Relaxed structures: NbWB2

In NbWB2, every W atom was replaced by V, Mo or Ta. Each began in the structure of NbWB2, and the atoms and the lattice relaxed within its symmetry.

NbWB2 (Pmc21), relaxed in PBEsol (our DFT code):
{"group": "Pmc2_1", "cell": {"a": 3.118, "b": 4.579, "c": 5.998}, "sites": [["B", "2a", 0, 0.3585, 0.6397], ["B", "2b", 0.5, 0.1537, 0.7069], ["Nb", "2a", 0, 0.1289, 0.9995], ["W", "2b", 0.5, 0.3693, 0.3509]]}

NbWB2 (Pmc21), relaxed in SG4 (VASP):
{"group": "Pmc2_1", "cell": {"a": 3.119, "b": 4.576, "c": 5.997}, "sites": [["B", "2a", 0, 0.3584, 0.6397], ["B", "2b", 0.5, 0.1528, 0.7071], ["Nb", "2a", 0, 0.1288, 0.9994], ["W", "2b", 0.5, 0.3694, 0.3508]]}

NbWB2 (Pmc21), relaxed in LDA (VASP):
{"group": "Pmc2_1", "cell": {"a": 3.103, "b": 4.561, "c": 5.975}, "sites": [["B", "2a", 0, 0.3575, 0.6399], ["B", "2b", 0.5, 0.1544, 0.7067], ["Nb", "2a", 0, 0.1291, 0.9996], ["W", "2b", 0.5, 0.3691, 0.3508]]}

NbWB2 (Pmc21), relaxed in r2SCAN+SOC (our DFT code):
{"group": "Pmc2_1", "cell": {"a": 3.129, "b": 4.604, "c": 6.02}, "sites": [["B", "2a", 0, 0.3579, 0.6397], ["B", "2b", 0.5, 0.1554, 0.7067], ["Nb", "2a", 0, 0.1284, 0.9997], ["W", "2b", 0.5, 0.3701, 0.3509]]}

NbWB2 (Pmc21), relaxed in HSE06 (our DFT code):
{"group": "Pmc2_1", "cell": {"a": 3.127, "b": 4.584, "c": 5.986}, "sites": [["B", "2a", 0, 0.3573, 0.6397], ["B", "2b", 0.5, 0.1536, 0.707], ["Nb", "2a", 0, 0.1279, 0.0001], ["W", "2b", 0.5, 0.371, 0.3502]]}

NbWB2 (Pmc21), relaxed in HISS (our DFT code):
{"group": "Pmc2_1", "cell": {"a": 3.119, "b": 4.567, "c": 5.97}, "sites": [["B", "2a", 0, 0.357, 0.6397], ["B", "2b", 0.5, 0.1537, 0.7071], ["Nb", "2a", 0, 0.128, 0.0003], ["W", "2b", 0.5, 0.3709, 0.3499]]}

NbVB2 (Pmc21), relaxed in PBEsol (our DFT code):
{"group": "Pmc2_1", "cell": {"a": 3.058, "b": 4.499, "c": 5.892}, "sites": [["B", "2a", 0, 0.367, 0.6402], ["B", "2b", 0.5, 0.1643, 0.7034], ["Nb", "2a", 0, 0.128, 0.0022], ["V", "2b", 0.5, 0.3734, 0.3512]]}

NbVB2 (Pmc21), relaxed in SG4 (VASP):
{"group": "Pmc2_1", "cell": {"a": 3.058, "b": 4.496, "c": 5.892}, "sites": [["B", "2a", 0, 0.3669, 0.6403], ["B", "2b", 0.5, 0.1634, 0.7035], ["Nb", "2a", 0, 0.1279, 0.002], ["V", "2b", 0.5, 0.3733, 0.3512]]}

NbVB2 (Pmc21), relaxed in LDA (VASP):
{"group": "Pmc2_1", "cell": {"a": 3.039, "b": 4.475, "c": 5.857}, "sites": [["B", "2a", 0, 0.3667, 0.6403], ["B", "2b", 0.5, 0.1656, 0.7031], ["Nb", "2a", 0, 0.1282, 0.0025], ["V", "2b", 0.5, 0.3733, 0.3511]]}

NbVB2 (Pmc21), relaxed in r2SCAN+SOC (our DFT code):
{"group": "Pmc2_1", "cell": {"a": 3.072, "b": 4.525, "c": 5.922}, "sites": [["B", "2a", 0, 0.366, 0.64], ["B", "2b", 0.5, 0.1652, 0.7034], ["Nb", "2a", 0, 0.1283, 0.0026], ["V", "2b", 0.5, 0.3739, 0.351]]}

NbVB2 (Pmc21), relaxed in HSE06 (our DFT code):
{"group": "Pmc2_1", "cell": {"a": 3.067, "b": 4.498, "c": 5.879}, "sites": [["B", "2a", 0, 0.366, 0.6392], ["B", "2b", 0.5, 0.1643, 0.7039], ["Nb", "2a", 0, 0.1292, 0.0037], ["V", "2b", 0.5, 0.3746, 0.3503]]}

NbVB2 (Pmc21), relaxed in HISS (our DFT code):
{"group": "Pmc2_1", "cell": {"a": 3.058, "b": 4.486, "c": 5.857}, "sites": [["B", "2a", 0, 0.3643, 0.6386], ["B", "2b", 0.5, 0.1644, 0.7039], ["Nb", "2a", 0, 0.1308, 0.0048], ["V", "2b", 0.5, 0.375, 0.3497]]}

NbMoB2 (Pmc21), relaxed in PBEsol (our DFT code):
{"group": "Pmc2_1", "cell": {"a": 3.112, "b": 4.579, "c": 5.999}, "sites": [["B", "2a", 0, 0.3572, 0.6402], ["B", "2b", 0.5, 0.1556, 0.7064], ["Mo", "2b", 0.5, 0.3685, 0.3508], ["Nb", "2a", 0, 0.1291, 0.9996]]}

NbMoB2 (Pmc21), relaxed in SG4 (VASP):
{"group": "Pmc2_1", "cell": {"a": 3.112, "b": 4.575, "c": 5.996}, "sites": [["B", "2a", 0, 0.3573, 0.6402], ["B", "2b", 0.5, 0.1548, 0.7065], ["Mo", "2b", 0.5, 0.3686, 0.3508], ["Nb", "2a", 0, 0.129, 0.9995]]}

NbMoB2 (Pmc21), relaxed in LDA (VASP):
{"group": "Pmc2_1", "cell": {"a": 3.095, "b": 4.56, "c": 5.974}, "sites": [["B", "2a", 0, 0.3562, 0.6404], ["B", "2b", 0.5, 0.1563, 0.7062], ["Mo", "2b", 0.5, 0.3683, 0.3507], ["Nb", "2a", 0, 0.1294, 0.9997]]}

NbMoB2 (Pmc21), relaxed in r2SCAN+SOC (our DFT code):
{"group": "Pmc2_1", "cell": {"a": 3.126, "b": 4.607, "c": 6.027}, "sites": [["B", "2a", 0, 0.3562, 0.6402], ["B", "2b", 0.5, 0.1568, 0.7064], ["Mo", "2b", 0.5, 0.3687, 0.3506], ["Nb", "2a", 0, 0.1288, 0.9998]]}

NbMoB2 (Pmc21), relaxed in HSE06 (our DFT code):
{"group": "Pmc2_1", "cell": {"a": 3.121, "b": 4.583, "c": 5.982}, "sites": [["B", "2a", 0, 0.3563, 0.6402], ["B", "2b", 0.5, 0.1558, 0.7065], ["Mo", "2b", 0.5, 0.3702, 0.3498], ["Nb", "2a", 0, 0.1281, 0.0004]]}

NbMoB2 (Pmc21), relaxed in HISS (our DFT code):
{"group": "Pmc2_1", "cell": {"a": 3.115, "b": 4.567, "c": 5.962}, "sites": [["B", "2a", 0, 0.356, 0.6403], ["B", "2b", 0.5, 0.156, 0.7067], ["Mo", "2b", 0.5, 0.3702, 0.3494], ["Nb", "2a", 0, 0.128, 0.0007]]}

NbTaB2 (Pmc21), relaxed in PBEsol (our DFT code):
{"group": "Pmc2_1", "cell": {"a": 3.155, "b": 4.646, "c": 6.1}, "sites": [["B", "2a", 0, 0.3543, 0.6422], ["B", "2b", 0.5, 0.1478, 0.7062], ["Nb", "2a", 0, 0.1267, 0.999], ["Ta", "2b", 0.5, 0.3729, 0.3495]]}

NbTaB2 (Pmc21), relaxed in SG4 (VASP):
{"group": "Pmc2_1", "cell": {"a": 3.155, "b": 4.646, "c": 6.099}, "sites": [["B", "2a", 0, 0.3541, 0.6423], ["B", "2b", 0.5, 0.1471, 0.7063], ["Nb", "2a", 0, 0.1266, 0.9989], ["Ta", "2b", 0.5, 0.3729, 0.3495]]}

NbTaB2 (Pmc21), relaxed in LDA (VASP):
{"group": "Pmc2_1", "cell": {"a": 3.138, "b": 4.627, "c": 6.073}, "sites": [["B", "2a", 0, 0.3532, 0.6425], ["B", "2b", 0.5, 0.1485, 0.706], ["Nb", "2a", 0, 0.1269, 0.9992], ["Ta", "2b", 0.5, 0.3726, 0.3493]]}

NbTaB2 (Pmc21), relaxed in r2SCAN+SOC (our DFT code):
{"group": "Pmc2_1", "cell": {"a": 3.168, "b": 4.67, "c": 6.127}, "sites": [["B", "2a", 0, 0.3543, 0.642], ["B", "2b", 0.5, 0.1487, 0.7063], ["Nb", "2a", 0, 0.1267, 0.9993], ["Ta", "2b", 0.5, 0.373, 0.3495]]}

NbTaB2 (Pmc21), relaxed in HSE06 (our DFT code):
{"group": "Pmc2_1", "cell": {"a": 3.162, "b": 4.652, "c": 6.113}, "sites": [["B", "2a", 0, 0.3539, 0.6419], ["B", "2b", 0.5, 0.1475, 0.7066], ["Nb", "2a", 0, 0.127, 0.9993], ["Ta", "2b", 0.5, 0.3724, 0.3491]]}

NbTaB2 (Pmc21), relaxed in HISS (our DFT code):
{"group": "Pmc2_1", "cell": {"a": 3.154, "b": 4.639, "c": 6.096}, "sites": [["B", "2a", 0, 0.3539, 0.6419], ["B", "2b", 0.5, 0.1477, 0.7066], ["Nb", "2a", 0, 0.1269, 0.9993], ["Ta", "2b", 0.5, 0.3724, 0.3492]]}
